ZrWO4 (I41/amd)

The starting structure is a calculated one from the Alexandria database (agm002229499).

Our DFT code relaxed the cell in r2SCAN, with our DFT code's soft PAW datasets, plane waves to 500 eV, Gaussian smearing of 0.1 eV. A copy was also relaxed with PBEsol (our DFT code) and the machine-learned potential PET-OMAD-S.

Computing times, on virtual CPUs of a shared AMD EPYC server
Method | k-points | One run
r2SCAN (our DFT code) | 9×9×9 | 46 s on 1 CPU
r2SCAN (VASP) | 9×9×9 | not given
PBEsol (our DFT code) | 9×9×9 | 32 s on 1 CPU
MS0 (VASP) | 9×9×9 | not given
r2SCAN+rVV10 (our DFT code) | 9×9×9 | 61 s on 2 CPUs
HSE06 (our DFT code) | 9×9×9 | 69 s on 12 CPUs
PET-OMAD-S | n/a | under 1 s on 1 CPU
One run is the wall time to compute the 12-atom cell from scratch, at fixed geometry with those k-points, plus any analysis of its bands, orbitals and charges, which differs between methods.

The density of states is a broadened average over interpolated bands, and can be 20% or more from the value at the Fermi level itself.

Tetragonal, I41/amd (No. 141, origin choice 1), with a = 4.969 Å, c = 10.110 Å
O 16f (0.238, 1/4, 0.1250)
Zr 4b (0, 0, 1/2)
W 4a (0, 0, 0)

Property | r2SCAN | PBEsol | PET-OMAD-S
Formation energy (eV/atom) | −2.577 | −2.451 | n/a
Volume per atom (Å³) | 10.40 | 10.26 | 10.28
Bulk modulus (GPa) | n/a | 287 | 295
Density of states within 0.4 eV of E_F (states/eV per atom) | 0.66 | 0.66 | n/a
Shear modulus (GPa) | n/a | 97 | 129
Debye temperature from elasticity (K) | n/a | 502 | 576
Highest phonon at Γ (cm⁻¹) | n/a | 612 | 619

It has no band gap in r2SCAN, and the states at the Fermi level are mainly W d.

At 0 K, PBEsol finds it unstable, with imaginary vibration at the zone centre (down to 88i cm⁻¹).